Computed properties of PbCd2HgSe4 (I-42m)

This crystal was built from PbCd3Se4 (I-42m; itself made from CdSe by substitution) by replacing 33.3% of the Cd by Hg in an ordered pattern.

Method
VASP relaxed the cell in PBEsol, with PBE PAW potentials (Se, Cd, Hg, Pb_d), a 450 eV cutoff, Gaussian smearing of 0.02 eV. A copy was also relaxed with the hybrid HSE06 (VASP), the machine-learned potential MACE-MPA-0 and r2SCAN (VASP).

Computing times, on virtual CPUs of a shared Intel Xeon server
Method | k-points | One run
PBEsol (VASP) | 5×5×5 | 2.2 min on 1 CPU
r2SCAN (VASP) | 5×5×5 | 3 min on 2 CPUs
DD-r2SCANH (VASP) | 3×3×3 | 1.9 min on 12 CPUs
HSE06 (VASP) | 3×3×3 | 3.1 min on 16 CPUs
MACE-MPA-0 | n/a | under 1 s on 1 CPU
One run is the wall time to compute the 8-atom cell from scratch, at fixed geometry with those k-points, plus any analysis of its bands, orbitals and charges, which differs between methods. One run of DD-r2SCANH (VASP) leaves out the run for its permittivity. Semilocal runs correct the energies, forces and stresses of HSE06 (VASP) for a coarse k-mesh, and a single run's time leaves them out.

Spin-orbit coupling is left out of the properties listed below, though the crystal holds Hg and Pb. The HSE06 k-mesh is coarse, which can put its gap about 0.05 eV off.

Structure
data_PbCd2HgSe4
_symmetry_space_group_name_H-M 'I-42m'
_symmetry_Int_Tables_number 121
_cell_length_a 6.273
_cell_length_b 6.273
_cell_length_c 12.551
_cell_angle_alpha 90
_cell_angle_beta 90
_cell_angle_gamma 90
loop_
_atom_site_label
_atom_site_fract_x
_atom_site_fract_y
_atom_site_fract_z
Se1 0.2676 0.2676 0.3655
Hg1 0 0 0
Cd1 0 0.5 0.25
Pb1 0 0 0.5

Cd has 4 Se at 2.65 Å; Hg has 4 Se at 2.66 Å; Pb has 4 Se at 2.91 Å.

Stability
At 0 K, PBEsol finds no imaginary vibration at the zone centre.

Properties
Property | PBEsol | HSE06 | MACE-MPA-0 | r2SCAN
Band gap (eV) | 1.13 | 1.75 | n/a | 1.37
Formation energy (eV/atom) | −0.375 | −0.529 | −0.446 | −0.522
Volume per atom (Å³) | 30.87 | 31.70 | 33.17 | 31.63
Mean static permittivity | 13.9 | n/a | n/a | n/a
Bulk modulus (GPa) | 46 | n/a | 34 | 46
Harmonic-mean electron mass (m_e) | 1.170 | n/a | n/a | 0.979

In PBEsol the gap is indirect; the valence edge is mainly Se p; the conduction edge is mainly Se p and Cd s.